Relaxed structures: Pd2TeSe3

One point defect at a time was put into Pd2TeSe3: Pd vacancy (next to 4 Se and 2 Te); Se-on-Te antisite. The perfect cell has 24 atoms. Its lattice was held, and the atoms relaxed.

A neutral Pd vacancy (next to 4 Se and 2 Te) in Pd2TeSe3 (Pc), 24-atom cell, relaxed in rev-vdW-DF2 (VASP):
23
Lattice="-6.352 6.3047 -0.031 6.352 6.3047 0.031 6.3231 0 -6.3349" pbc="T T T"
Pd 6.353 4.707 -6.326
Pd 6.351 11.005 -6.304
Se 7.07 7.179 -5.674
Se 2.416 3.992 -5.62
Se 0.644 7.133 -5.593
Se 8.7 3.931 -5.538
Te 3.905 7.141 -4.049
Te 3.899 0.89 -3.896
Se 5.632 4.013 -3.884
Se 5.609 10.27 -3.87
Pd 3.131 4.677 -3.203
Pd 3.134 10.997 -3.179
Pd 0.035 7.903 -3.149
Pd 6.361 7.878 -3.139
Se 0.711 5.432 -2.458
Se 2.367 2.346 -2.369
Se 7.071 5.471 -2.412
Se 2.436 8.606 -2.415
Te -2.402 5.583 -0.755
Se -0.713 2.272 -0.67
Te 3.893 5.421 -0.73
Se -0.655 8.6 -0.741
Pd 3.154 7.927 -0.009

A neutral Se-on-Te antisite in Pd2TeSe3 (Pc), 24-atom cell, relaxed in rev-vdW-DF2 (VASP):
24
Lattice="-6.352 6.3047 -0.031 6.352 6.3047 0.031 6.3231 0 -6.3349" pbc="T T T"
Pd 6.361 4.705 -6.308
Pd 3.127 7.919 -6.316
Pd 6.357 11.014 -6.305
Se 2.38 3.981 -5.587
Se 8.743 3.983 -5.562
Se 0.699 7.161 -5.639
Se 7.023 7.159 -5.603
Te 3.916 0.841 -3.927
Se 5.623 4.007 -3.869
Se 3.893 7.161 -3.909
Se 5.627 10.291 -3.869
Pd 3.135 4.715 -3.21
Pd 0.031 7.901 -3.156
Pd 6.324 7.875 -3.151
Pd 3.119 10.967 -3.183
Se 0.709 5.447 -2.469
Se 2.453 8.57 -2.466
Se 2.37 2.345 -2.381
Se 7.05 5.455 -2.432
Te -2.406 5.482 -0.776
Te 3.951 5.488 -0.777
Se -0.698 2.299 -0.732
Se -0.715 8.611 -0.714
Pd 3.127 7.935 -0.012
